Relaxed structures: LiCl

One point defect at a time was put into strained LiCl: Li vacancy; Cl vacancy; Xe interstitial. The perfect cell has 32 atoms. Its lattice was held, and the atoms relaxed.

LiCl (Immm), under -2% of biaxial strain in the (110) plane, relaxed in PBEsol (VASP):
{"group": "Immm", "cell": {"a": 3.507, "b": 3.622, "c": 4.96}, "sites": [["Cl", "2c", 0, 0, 0.5], ["Li", "2a", 0, 0, 0]]}

LiCl (Immm), under -2% of biaxial strain in the (110) plane, relaxed in WC (SIESTA):
{"group": "Immm", "cell": {"a": 3.507, "b": 3.668, "c": 4.96}, "sites": [["Cl", "2c", 0, 0, 0.5], ["Li", "2a", 0, 0, 0]]}

A neutral Li vacancy in LiCl (Immm), under -2% of biaxial strain in the (110) plane, 32-atom cell, relaxed in PBEsol (VASP):
31
Lattice="-7.0139 -4.9596 0 -7.0139 4.9596 0 0 -4.9596 -7.2438" pbc="T T T"
Li -8.735 -7.474 -5.472
Li -5.29 -7.473 -5.47
Li -8.735 -2.448 -5.472
Li -5.29 -2.449 -5.47
Cl -8.771 -4.961 -5.443
Cl -5.255 -4.961 -5.442
Cl -8.799 -0.002 -5.387
Cl -5.228 -0.002 -5.387
Li -7.012 -0.002 -3.667
Cl -7.014 -7.441 -3.627
Li -10.52 -4.961 -3.63
Li -7.018 -4.961 -3.586
Li -3.508 -4.961 -3.628
Cl -10.521 -2.481 -3.627
Cl -7.014 -2.482 -3.627
Cl -3.507 -2.481 -3.627
Cl -8.802 -4.961 -1.867
Cl -5.23 -4.961 -1.867
Li -8.734 -2.514 -1.779
Li -5.29 -2.514 -1.783
Cl -8.772 -0.002 -1.811
Cl -5.256 -0.002 -1.812
Li -8.734 2.511 -1.779
Li -5.29 2.511 -1.783
Cl -10.52 -2.481 -0.004
Cl -3.506 -2.482 -0.004
Cl -7.012 -2.44 -0.005
Li -10.604 -0.002 -0.007
Li -7.014 -0.002 -0.006
Li -3.425 -0.002 -0.005
Cl -7.012 2.437 -0.005

A neutral Cl vacancy in LiCl (Immm), under -2% of biaxial strain in the (110) plane, 32-atom cell, spin-polarized, relaxed in PBEsol (VASP):
{"group": "Fmmm", "cell": {"a": 9.919, "b": 14.028, "c": 14.488}, "sites": [["Cl", "4b", 0, 0, 0.5], ["Cl", "8c", 0, 0.25, 0.25], ["Cl", "8h", 0, 0.2485, 0], ["Cl", "8i", 0, 0, 0.2497], ["Cl", "32p", 0.2489, 0.1245, 0.1244], ["Li", "8d", 0.25, 0, 0.25], ["Li", "8e", 0.25, 0.25, 0], ["Li", "8f", 0.25, 0.25, 0.25], ["Li", "8g", 0.2451, 0, 0], ["Li", "16m", 0, 0.1233, 0.1238], ["Li", "16m", 0, 0.1249, 0.3754]]}

A neutral Cl vacancy in LiCl (Immm), under -2% of biaxial strain in the (110) plane, 32-atom cell, spin-polarized, relaxed in WC (SIESTA):
{"group": "Fmmm", "cell": {"a": 9.919, "b": 14.028, "c": 14.671}, "sites": [["Cl", "4b", 0, 0, 0.5], ["Cl", "8c", 0, 0.25, 0.25], ["Cl", "8h", 0, 0.2484, 0], ["Cl", "8i", 0, 0, 0.25], ["Cl", "32p", 0.2489, 0.1245, 0.1244], ["Li", "8d", 0.25, 0, 0.25], ["Li", "8e", 0.25, 0.25, 0], ["Li", "8f", 0.25, 0.25, 0.25], ["Li", "8g", 0.2412, 0, 0], ["Li", "16m", 0, 0.1222, 0.1229], ["Li", "16m", 0, 0.1248, 0.3755]]}

A neutral Xe interstitial in LiCl (Immm), under -2% of biaxial strain in the (110) plane, 32-atom cell, relaxed in PBEsol (VASP):
33
Lattice="-7.0139 -4.9596 0 -7.0139 4.9596 0 0 -4.9596 -7.2438" pbc="T T T"
Cl -12.274 -3.955 -7.021
Cl -5.26 -5.043 -5.644
Li -8.842 -7.417 -5.525
Cl -8.918 -4.906 -5.537
Cl -1.602 -4.906 -5.537
Li -8.692 -2.457 -5.525
Li -5.26 -2.593 -5.399
Li -12.274 -2.535 -5.286
Cl -5.26 -0.451 -4.704
Li -7.332 -4.993 -4.007
Li -3.189 -4.993 -4.007
Cl -10.481 -2.573 -3.754
Cl -0.04 -2.573 -3.754
Cl -7.141 -2.643 -3.68
Cl -3.38 -2.643 -3.68
Li -7.085 -0.137 -3.523
Li -3.436 -0.137 -3.523
Xe -5.26 -5.172 -2.433
Cl -8.689 -4.92 -1.953
Li -8.845 -2.474 -1.962
Li -1.675 -2.474 -1.962
Cl -8.846 0.04 -1.953
Li -5.26 2.14 -1.854
Cl -5.26 -0.065 -1.667
Li -5.26 -2.315 -1.358
Cl -7.467 -2.159 -0.152
Cl -3.053 -2.159 -0.152
Cl -10.64 -2.449 -0.097
Li -10.311 -0.069 -0.057
Li -0.21 -0.069 -0.057
Li -7.069 0.099 -0.059
Li -3.452 0.099 -0.059
Cl -6.894 2.51 -0.097
